Relaxed structures: ZrAs2

Films of ZrAs2 with (001) faces were cut to different thicknesses. Each has the bulk's composition, and bare surfaces. The in-plane lattice was held at the bulk's, and all atoms relaxed.

The (001) surface of ZrAs2 (Pnma), 4.6 Å film, relaxed in PBE (VASP):
6
Lattice="6.8543 0 0 0 3.7182 0 0 0 15.9524" pbc="T T F"
As 3.74 2.789 6.235
Zr 2.17 0.93 7.237
As 6.293 0.93 7.218
As 0.561 2.789 8.734
Zr 4.685 2.789 8.716
As 3.115 0.93 9.717

The (001) surface of ZrAs2 (Pnma), 9.1 Å film, relaxed in PBE (VASP):
12
Lattice="6.8543 0 0 0 3.7182 0 0 0 20.5089" pbc="T T F"
As 4.002 2.789 6.341
Zr 2.297 0.93 7.212
As 5.845 0.93 7.155
As 0.592 2.789 8.252
Zr 4.894 2.789 9.328
As 2.932 0.93 9.705
As 6.359 0.93 10.804
Zr 1.467 2.789 11.18
As 4.019 2.789 12.257
Zr 5.724 0.93 13.297
As 2.418 0.93 13.354
As 0.575 2.789 14.168

The (001) surface of ZrAs2 (Pnma), 13.7 Å film, relaxed in PBE (VASP):
18
Lattice="6.8543 0 0 0 3.7182 0 0 0 25.0654" pbc="T T F"
As 4.001 2.789 6.346
Zr 2.246 0.93 7.08
As 5.942 0.93 7.224
As 0.624 2.789 8.322
Zr 4.915 2.789 9.344
As 2.901 0.93 9.588
As 6.252 0.93 11.103
Zr 1.477 2.789 11.121
As 4.262 2.789 12.101
As 2.592 0.93 12.965
Zr 5.377 0.93 13.944
As 0.603 2.789 13.963
As 3.954 2.789 15.478
Zr 1.939 0.93 15.721
As 6.23 0.93 16.744
As 0.912 2.789 17.841
Zr 4.608 2.789 17.986
As 2.853 0.93 18.719

The (001) surface of ZrAs2 (Pnma), 18.2 Å film, relaxed in PBE (VASP):
24
Lattice="6.8543 0 0 0 3.7182 0 0 0 29.6219" pbc="T T F"
As 4.004 2.789 6.342
Zr 2.246 0.93 7.068
As 5.944 0.93 7.218
As 0.625 2.789 8.313
Zr 4.926 2.789 9.346
As 2.914 0.93 9.572
As 6.253 0.93 11.114
Zr 1.487 2.789 11.095
As 4.259 2.789 12.112
As 2.601 0.93 12.934
As 0.567 2.789 13.893
Zr 5.3 0.93 13.986
Zr 1.873 0.93 15.636
As 3.994 2.789 15.728
As 6.028 0.93 16.688
As 0.832 2.789 17.51
As 2.826 0.93 18.508
Zr 4.914 2.789 18.526
As 6.341 0.93 20.049
Zr 1.499 2.789 20.276
As 4.052 2.789 21.309
As 2.517 0.93 22.404
Zr 5.673 0.93 22.554
As 0.577 2.789 23.28
